Relaxed structures: RhIn2

In RhIn2, one Rh atom in 8 was replaced by Co, Ru or Pd. All runs used one cell of 24 atoms, in which the atoms and the lattice relaxed.

RhIn2 (P4/mmm), relaxed in r2SCAN+rVV10:
{"group": "P4/mmm", "cell": {"a": 4.573, "c": 2.993}, "sites": [["In", "2e", 0, 0.5, 0.5], ["Rh", "1a", 0, 0, 0]]}

Co substituting for Rh in RhIn2 (P4/mmm), 1 in 8, relaxed in r2SCAN:
{"group": "I4/mmm", "cell": {"a": 9.164, "c": 11.953}, "sites": [["Co", "2a", 0, 0, 0], ["In", "16n", 0, 0.2472, 0.1223], ["In", "16n", 0, 0.2503, 0.374], ["Rh", "2b", 0, 0, 0.5], ["Rh", "4c", 0, 0.5, 0], ["Rh", "4d", 0, 0.5, 0.25], ["Rh", "4e", 0, 0, 0.2478]]}

Co substituting for Rh in RhIn2 (P4/mmm), 1 in 8, relaxed in PBEsol:
{"group": "I4/mmm", "cell": {"a": 9.113, "c": 11.884}, "sites": [["Co", "2a", 0, 0, 0], ["In", "16n", 0, 0.2471, 0.1223], ["In", "16n", 0, 0.2502, 0.3741], ["Rh", "2b", 0, 0, 0.5], ["Rh", "4c", 0, 0.5, 0], ["Rh", "4d", 0, 0.5, 0.25], ["Rh", "4e", 0, 0, 0.2481]]}

Co substituting for Rh in RhIn2 (P4/mmm), 1 in 8, relaxed in r2SCAN+rVV10:
{"group": "I4/mmm", "cell": {"a": 9.114, "c": 11.925}, "sites": [["Co", "2a", 0, 0, 0], ["In", "16n", 0, 0.2472, 0.1223], ["In", "16n", 0, 0.2503, 0.374], ["Rh", "2b", 0, 0, 0.5], ["Rh", "4c", 0, 0.5, 0], ["Rh", "4d", 0, 0.5, 0.25], ["Rh", "4e", 0, 0, 0.2479]]}

Ru substituting for Rh in RhIn2 (P4/mmm), 1 in 8, relaxed in r2SCAN:
{"group": "I4/mmm", "cell": {"a": 9.179, "c": 12.034}, "sites": [["In", "16n", 0, 0.2489, 0.1249], ["In", "16n", 0, 0.2506, 0.375], ["Rh", "2b", 0, 0, 0.5], ["Rh", "4c", 0, 0.5, 0], ["Rh", "4d", 0, 0.5, 0.25], ["Rh", "4e", 0, 0, 0.2527], ["Ru", "2a", 0, 0, 0]]}

Ru substituting for Rh in RhIn2 (P4/mmm), 1 in 8, relaxed in PBEsol:
{"group": "I4/mmm", "cell": {"a": 9.129, "c": 11.959}, "sites": [["In", "16n", 0, 0.249, 0.1249], ["In", "16n", 0, 0.2505, 0.3751], ["Rh", "2b", 0, 0, 0.5], ["Rh", "4c", 0, 0.5, 0], ["Rh", "4d", 0, 0.5, 0.25], ["Rh", "4e", 0, 0, 0.2525], ["Ru", "2a", 0, 0, 0]]}

Ru substituting for Rh in RhIn2 (P4/mmm), 1 in 8, relaxed in r2SCAN+rVV10:
{"group": "I4/mmm", "cell": {"a": 9.131, "c": 12.003}, "sites": [["In", "16n", 0, 0.249, 0.1249], ["In", "16n", 0, 0.2505, 0.3751], ["Rh", "2b", 0, 0, 0.5], ["Rh", "4c", 0, 0.5, 0], ["Rh", "4d", 0, 0.5, 0.25], ["Rh", "4e", 0, 0, 0.2525], ["Ru", "2a", 0, 0, 0]]}

Pd substituting for Rh in RhIn2 (P4/mmm), 1 in 8, relaxed in r2SCAN:
{"group": "I4/mmm", "cell": {"a": 9.214, "c": 12.015}, "sites": [["In", "16n", 0, 0.2489, 0.3751], ["In", "16n", 0, 0.2526, 0.1259], ["Pd", "2a", 0, 0, 0], ["Rh", "2b", 0, 0, 0.5], ["Rh", "4c", 0, 0.5, 0], ["Rh", "4d", 0, 0.5, 0.25], ["Rh", "4e", 0, 0, 0.2465]]}

Pd substituting for Rh in RhIn2 (P4/mmm), 1 in 8, relaxed in PBEsol:
{"group": "I4/mmm", "cell": {"a": 9.165, "c": 11.933}, "sites": [["In", "16n", 0, 0.249, 0.375], ["In", "16n", 0, 0.2523, 0.1257], ["Pd", "2a", 0, 0, 0], ["Rh", "2b", 0, 0, 0.5], ["Rh", "4c", 0, 0.5, 0], ["Rh", "4d", 0, 0.5, 0.25], ["Rh", "4e", 0, 0, 0.2468]]}

Pd substituting for Rh in RhIn2 (P4/mmm), 1 in 8, relaxed in r2SCAN+rVV10:
{"group": "I4/mmm", "cell": {"a": 9.163, "c": 11.984}, "sites": [["In", "16n", 0, 0.249, 0.375], ["In", "16n", 0, 0.2524, 0.1258], ["Pd", "2a", 0, 0, 0], ["Rh", "2b", 0, 0, 0.5], ["Rh", "4c", 0, 0.5, 0], ["Rh", "4d", 0, 0.5, 0.25], ["Rh", "4e", 0, 0, 0.2467]]}
